Crystal record: Gd2Si2O7 (C2/m)

The starting structure is a calculated one from the Alexandria database (agm002177468).

PBEsol: plane-wave DFT (our DFT code), gave the structure
HSE06: hybrid DFT (our DFT code), relaxed for itself
LDA+U: plane-wave DFT (VASP; U = 6 eV on Gd f, U = 6 eV on Dy f), at the PBEsol geometry

Computing times, on virtual CPUs of a shared AMD EPYC server
Method | k-points | One run
PBEsol (our DFT code) | 5×5×5 | 94 s on 1 CPU
LDA+U (VASP) | 5×5×5 | not given
r2SCAN (VASP) | 5×5×5 | not given
MS1 (VASP) | 5×5×5 | not given
HSE06 (our DFT code) | 3×3×3 | 2.1 min on 2 CPUs
HSE12 (our DFT code) | 3×3×3 | 1.9 min on 2 CPUs
One run is the wall time to compute the 11-atom cell from scratch, at fixed geometry with those k-points, plus any analysis of its bands, orbitals and charges, which differs between methods. Semilocal runs correct the energies, forces and stresses of HSE06 (our DFT code) and HSE12 (our DFT code) for a coarse k-mesh, and a single run's time leaves them out.

PBEsol: Without U the 4f levels lie too near the Fermi level. HSE06: An open 4f shell can settle in one of several states, which need not be the lowest. LDA+U: An open 4f shell can settle in one of several states. The HSE06 k-mesh is coarse, which can put its gap about 0.05 eV off. Bulk Gd2Si2O7 was computed with parallel spins. At its relaxed geometry under PBEsol, the lower of two antiparallel starts ends within 15 meV per magnetic atom, so the true order is left open.

data_Gd2Si2O7
_symmetry_space_group_name_H-M 'C2/m'
_symmetry_Int_Tables_number 12
_cell_length_a 6.947
_cell_length_b 9.084
_cell_length_c 4.75
_cell_angle_alpha 90
_cell_angle_beta 101.54
_cell_angle_gamma 90
loop_
_atom_site_label
_atom_site_fract_x
_atom_site_fract_y
_atom_site_fract_z
O1 0 0 0.5
O2 0.6207 0 0.2852
O3 0.2366 0.1482 0.2241
Si1 0.2179 0 0.4138
Gd1 0 0.3054 0

At 0 K, PBEsol finds no imaginary vibration at the zone centre.

Band gap (eV): PBEsol gives 3.46, HSE06 gives 6.30, LDA+U gives 4.46
Formation energy (eV/atom): PBEsol gives −3.251, HSE06 gives −3.310
Spin moment per atom (μB): PBEsol gives 1.27, HSE06 gives 1.27, LDA+U gives 1.27
Volume per atom (Å³): PBEsol gives 13.35, HSE06 gives 13.48
Bulk modulus (GPa): PBEsol gives 137
Harmonic-mean electron mass (m_e): HSE06 gives 0.532

In PBEsol the valence edge is mainly O p; the conduction edge is mainly Gd f.